Relaxed structures: BiTaS2Se2

A uniaxial stress strained BiTaS2Se2 along [010]. Positive strain is tensile. Indices refer to the conventional cell of the ordered crystal (Cm). The atoms and the rest of the lattice relaxed, so that the only stress is the imposed one.

BiTaS2Se2 (Cm), -3% uniaxial strain along [010], relaxed in PBE+D3(BJ) (VASP):
{"group": "Cm", "cell": {"a": 12.354, "b": 3.482, "c": 6.695, "beta": 98.94}, "sites": [["Bi", "2a", 0.0122, 0.5, 0.4927], ["S", "2a", 0.1185, 0.5, 0.1504], ["S", "2a", 0.3725, 0.5, 0.6737], ["Se", "2a", 0.1491, 0, 0.7605], ["Se", "2a", 0.3564, 0, 0.1036], ["Ta", "2a", 0.4893, 0.5, 0.9852]]}

BiTaS2Se2 (Cm), -1.5% uniaxial strain along [010], relaxed in PBE+D3(BJ) (VASP):
{"group": "Cm", "cell": {"a": 12.283, "b": 3.536, "c": 6.669, "beta": 99.07}, "sites": [["Bi", "2a", 0.0141, 0.5, 0.4957], ["S", "2a", 0.118, 0.5, 0.1487], ["S", "2a", 0.372, 0.5, 0.6729], ["Se", "2a", 0.1496, 0, 0.7598], ["Se", "2a", 0.3559, 0, 0.1035], ["Ta", "2a", 0.4883, 0.5, 0.9853]]}

BiTaS2Se2 (Cm), +1.5% uniaxial strain along [010], relaxed in PBE+D3(BJ) (VASP):
{"group": "Cm", "cell": {"a": 12.211, "b": 3.643, "c": 6.604, "beta": 98.72}, "sites": [["Bi", "2a", 0.0162, 0.5, 0.498], ["S", "2a", 0.1169, 0.5, 0.1446], ["S", "2a", 0.3718, 0.5, 0.6744], ["Se", "2a", 0.1499, 0, 0.7573], ["Se", "2a", 0.3558, 0, 0.105], ["Ta", "2a", 0.4873, 0.5, 0.9867]]}

BiTaS2Se2 (Cm), +3% uniaxial strain along [010], relaxed in PBE+D3(BJ) (VASP):
{"group": "Cm", "cell": {"a": 12.173, "b": 3.697, "c": 6.567, "beta": 98.33}, "sites": [["Bi", "2a", 0.0166, 0.5, 0.4982], ["S", "2a", 0.1167, 0.5, 0.1422], ["S", "2a", 0.3716, 0.5, 0.6762], ["Se", "2a", 0.1501, 0, 0.7554], ["Se", "2a", 0.3559, 0, 0.1064], ["Ta", "2a", 0.4872, 0.5, 0.9877]]}

BiTaS2Se2 (Cm), +3% uniaxial strain along [010], other dimensions held, relaxed in PBE+D3(BJ) (VASP):
{"group": "Cm", "cell": {"a": 12.244, "b": 3.697, "c": 6.639, "beta": 99.08}, "sites": [["Bi", "2a", 0.0167, 0.5, 0.4984], ["S", "2a", 0.116, 0.5, 0.1444], ["S", "2a", 0.3723, 0.5, 0.6754], ["Se", "2a", 0.149, 0, 0.758], ["Se", "2a", 0.3568, 0, 0.1031], ["Ta", "2a", 0.4872, 0.5, 0.9868]]}
